Relaxed structures: ZrTi3O8

In ZrTi3O8, every Ti atom was replaced by Sn or Hf. Each began in the structure of ZrTi3O8, and the atoms and the lattice relaxed within its symmetry.

ZrSn3O8 (P2), relaxed in PBE (VASP):
{"group": "P2", "cell": {"a": 4.876, "b": 5.806, "c": 5.293, "beta": 91.04}, "sites": [["O", "2e", 0.2203, 0.3917, 0.6737], ["O", "2e", 0.2356, 0.6023, 0.1768], ["O", "2e", 0.2725, 0.1047, 0.1704], ["O", "2e", 0.2735, 0.8929, 0.6701], ["Sn", "1a", 0, 0.3324, 0], ["Sn", "1b", 0, 0.6721, 0.5], ["Sn", "1c", 0.5, 0.8297, 0], ["Zr", "1d", 0.5, 0.1826, 0.5]]}

Hf3ZrO8 (P1), relaxed in PBE (VASP):
12
Lattice="0.0049 -5.2037 -0.0017 -5.1531 0.004 0.0124 0.8844 -0.005 -5.2644" pbc="T T T"
O -1.44 -3.868 -5.143
O 0.392 -0.897 -4.472
Zr -3.032 -4.981 -4.154
Hf -0.799 -2.385 -3.722
O -4.231 -3.478 -3.42
O -2.365 -1.275 -2.737
O -1.887 -3.937 -2.499
O -0.028 -1.703 -1.837
Hf -3.471 -2.822 -1.526
Hf -1.236 -0.228 -1.092
O -4.674 -4.305 -0.8
O -2.812 -1.349 -0.118

Hf3ZrO8 (P1), held on the lattice of ZrTi3O8, relaxed in PBE (VASP):
12
Lattice="0.0942 -4.9321 0.0646 -4.951 0.0925 -0.0586 0.7771 0.0471 -5.2402" pbc="T T T"
O -1.432 -3.611 -5.083
O 0.526 -1.09 -4.747
Zr -2.917 -4.66 -4.07
Hf -0.731 -2.222 -3.729
O -4.256 -3.45 -3.18
O -2.231 -1.163 -2.782
O -1.835 -3.632 -2.422
O 0.189 -1.302 -2.074
Hf -3.359 -2.566 -1.5
Hf -1.177 -0.143 -1.153
O -4.613 -3.719 -0.519
O -2.641 -1.2 -0.144
